Relaxed structures: WCo3

One point defect at a time was put into WCo3: W vacancy; B interstitial; N interstitial. The perfect cell has 24 atoms. Its lattice was held, and the atoms relaxed.

A neutral W vacancy in WCo3 (P63/mmc), 24-atom cell, spin-polarized, relaxed in PBEsol:
{"group": "R32", "cell": {"a": 8.74, "c": 12.134}, "sites": [["Co", "9d", 0, 0.8281, 0], ["Co", "9e", 0, 0.5071, 0.5], ["Co", "18f", 0.0008, 0.8346, 0.6632], ["Co", "18f", 0.0012, 0.5055, 0.1651], ["W", "6c", 0, 0, 0.1655], ["W", "9d", 0, 0.3332, 0]]}

A neutral B interstitial in WCo3 (P63/mmc), 24-atom cell, spin-polarized, relaxed in PBEsol:
{"group": "R-3", "cell": {"a": 8.74, "c": 12.134}, "sites": [["B", "3b", 0, 0, 0.5], ["Co", "18f", 0.0002, 0.1617, 0.7506], ["Co", "18f", 0.0003, 0.839, 0.9171], ["Co", "18f", 0.0006, 0.1744, 0.4114], ["W", "18f", 0.0012, 0.3308, 0.9136]]}

A neutral N interstitial in WCo3 (P63/mmc), 24-atom cell, spin-polarized, relaxed in PBEsol:
{"group": "P-1", "cell": {"a": 6.467, "b": 6.467, "c": 6.467, "alpha": 85.02, "beta": 85.02, "gamma": 85.02}, "sites": [["Co", "2i", 0.0783, 0.7539, 0.9159], ["Co", "2i", 0.0817, 0.922, 0.244], ["Co", "2i", 0.0879, 0.2486, 0.4128], ["Co", "2i", 0.2378, 0.0848, 0.9148], ["Co", "2i", 0.2451, 0.4044, 0.0916], ["Co", "2i", 0.2522, 0.5765, 0.4196], ["Co", "2i", 0.4121, 0.0876, 0.2606], ["Co", "2i", 0.4158, 0.2591, 0.5754], ["Co", "2i", 0.4185, 0.5863, 0.7426], ["N", "1d", 0.5, 0, 0], ["W", "2i", 0.0826, 0.415, 0.7516], ["W", "2i", 0.2462, 0.9163, 0.577], ["W", "2i", 0.4093, 0.7233, 0.0931]]}
